Relaxed structures: IrO3

Biaxial strain was applied to IrO3 in the (11-20) plane. Positive strain is tensile. The atoms and the rest of the lattice relaxed, so that the only stress is the imposed one.

IrO3 (R-3c), relaxed in r2SCAN (VASP):
{"group": "R-3c", "cell": {"a": 4.826, "c": 12.783}, "sites": [["Ir", "6b", 0, 0, 0], ["O", "18e", 0, 0.3402, 0.75]]}

IrO3 (R-3c), relaxed in PBEsol (VASP):
{"group": "R-3c", "cell": {"a": 4.814, "c": 12.73}, "sites": [["Ir", "6b", 0, 0, 0], ["O", "18e", 0, 0.3393, 0.75]]}

IrO3 (R-3c), -2% biaxial strain in the (11-20) plane, relaxed in r2SCAN (VASP):
{"group": "C2/c", "cell": {"a": 8.192, "b": 4.87, "c": 4.989, "beta": 123.18}, "sites": [["Ir", "4d", 0.25, 0.25, 0.5], ["O", "4e", 0, 0.4172, 0.25], ["O", "8f", 0.1662, 0.0799, 0.7498]]}

IrO3 (R-3c), -2% biaxial strain in the (11-20) plane, relaxed in PBEsol (VASP):
{"group": "C2/c", "cell": {"a": 8.171, "b": 4.857, "c": 4.971, "beta": 123.23}, "sites": [["Ir", "4d", 0.25, 0.25, 0.5], ["O", "4e", 0, 0.4187, 0.25], ["O", "8f", 0.1654, 0.0802, 0.7494]]}

IrO3 (R-3c), -1% biaxial strain in the (11-20) plane, relaxed in r2SCAN (VASP):
{"group": "C2/c", "cell": {"a": 8.275, "b": 4.847, "c": 5.04, "beta": 123.18}, "sites": [["Ir", "4d", 0.25, 0.25, 0.5], ["O", "4e", 0, 0.4135, 0.25], ["O", "8f", 0.1681, 0.08, 0.7499]]}

IrO3 (R-3c), -1% biaxial strain in the (11-20) plane, relaxed in PBEsol (VASP):
{"group": "C2/c", "cell": {"a": 8.255, "b": 4.835, "c": 5.022, "beta": 123.23}, "sites": [["Ir", "4d", 0.25, 0.25, 0.5], ["O", "4e", 0, 0.4147, 0.25], ["O", "8f", 0.1674, 0.0803, 0.7497]]}

IrO3 (R-3c), +1% biaxial strain in the (11-20) plane, relaxed in r2SCAN (VASP):
{"group": "C2/c", "cell": {"a": 8.442, "b": 4.806, "c": 5.142, "beta": 123.18}, "sites": [["Ir", "4d", 0.25, 0.25, 0.5], ["O", "4e", 0, 0.4059, 0.25], ["O", "8f", 0.1722, 0.0798, 0.7502]]}

IrO3 (R-3c), +1% biaxial strain in the (11-20) plane, relaxed in PBEsol (VASP):
{"group": "C2/c", "cell": {"a": 8.422, "b": 4.795, "c": 5.123, "beta": 123.23}, "sites": [["Ir", "4d", 0.25, 0.25, 0.5], ["O", "4e", 0, 0.4067, 0.25], ["O", "8f", 0.1719, 0.0803, 0.7503]]}

IrO3 (R-3c), +2% biaxial strain in the (11-20) plane, relaxed in r2SCAN (VASP):
{"group": "C2/c", "cell": {"a": 8.526, "b": 4.787, "c": 5.193, "beta": 123.18}, "sites": [["Ir", "4d", 0.25, 0.25, 0.5], ["O", "4e", 0, 0.4021, 0.25], ["O", "8f", 0.1744, 0.0795, 0.7504]]}

IrO3 (R-3c), +2% biaxial strain in the (11-20) plane, relaxed in PBEsol (VASP):
{"group": "C2/c", "cell": {"a": 8.505, "b": 4.777, "c": 5.174, "beta": 123.23}, "sites": [["Ir", "4d", 0.25, 0.25, 0.5], ["O", "4e", 0, 0.4025, 0.25], ["O", "8f", 0.1743, 0.0802, 0.7507]]}

IrO3 (R-3c), +2% biaxial strain in the (11-20) plane, other dimensions held, relaxed in r2SCAN (VASP):
{"group": "C2/c", "cell": {"a": 8.526, "b": 4.826, "c": 5.193, "beta": 123.18}, "sites": [["Ir", "4d", 0.25, 0.25, 0.5], ["O", "4e", 0, 0.4003, 0.25], ["O", "8f", 0.1752, 0.0777, 0.7504]]}

IrO3 (R-3c), +2% biaxial strain in the (11-20) plane, other dimensions held, relaxed in PBEsol (VASP):
{"group": "C2/c", "cell": {"a": 8.505, "b": 4.814, "c": 5.174, "beta": 123.23}, "sites": [["Ir", "4d", 0.25, 0.25, 0.5], ["O", "4e", 0, 0.4007, 0.25], ["O", "8f", 0.1751, 0.0783, 0.7508]]}
